Computed properties of Li2La2SnSi2 (Cmc21)

This crystal was derived from Li2La2Ge3 (Cmcm) by replacing 66.7% of the Ge by Si in an ordered pattern, then replacing Ge by Sn.

We optimised the atoms and lattice with plane-wave PBEsol in VASP, keeping the symmetry. For comparison we relaxed it with the machine-learned potential PET-OMat-S.

Computing times, on virtual CPUs of a shared Intel Xeon server
Method | k-points | One run
PBEsol (VASP) | 8×5×8 | 3.9 min on 12 CPUs
HSE06+D3(BJ) (VASP) | 4×3×4 | 18 min on 16 CPUs
PET-OMat-S | n/a | under 1 s on 1 CPU
One run is the wall time to compute the 14-atom cell from scratch, at fixed geometry with those k-points, plus any analysis of its bands, orbitals and charges, which differs between methods.

The crystal is orthorhombic (Cmc21). Its primitive cell in extended XYZ format, in Å:
14
Lattice="4.5151 0 0 0 0 7.1315 2.2576 -9.5862 0" pbc="T T T"
Li 2.258 -5.936 4.036
Li 4.515 -3.65 0.47
Li 4.515 -3.703 3.124
Li 2.258 -5.884 6.69
Sn 2.258 -8.405 0.47
Sn 4.515 -1.181 4.035
Si 4.515 -1.236 6.649
Si 2.258 -8.351 3.083
Si 2.258 -4.242 1.784
Si 4.515 -5.344 5.349
La 2.258 -1.043 1.702
La 4.515 -8.543 5.268
La 4.515 -6.472 1.848
La 2.258 -3.114 5.413

Property | Method and value
Formation energy (eV/atom) | PBEsol gives −0.614, PET-OMat-S gives −0.588
Volume per atom (Å³) | PBEsol gives 22.05, PET-OMat-S gives 22.87
Bulk modulus (GPa) | PET-OMat-S gives 55

It has no band gap in PBEsol.

At 0 K, PET-OMat-S finds no imaginary vibration in a supercell of 56 atoms.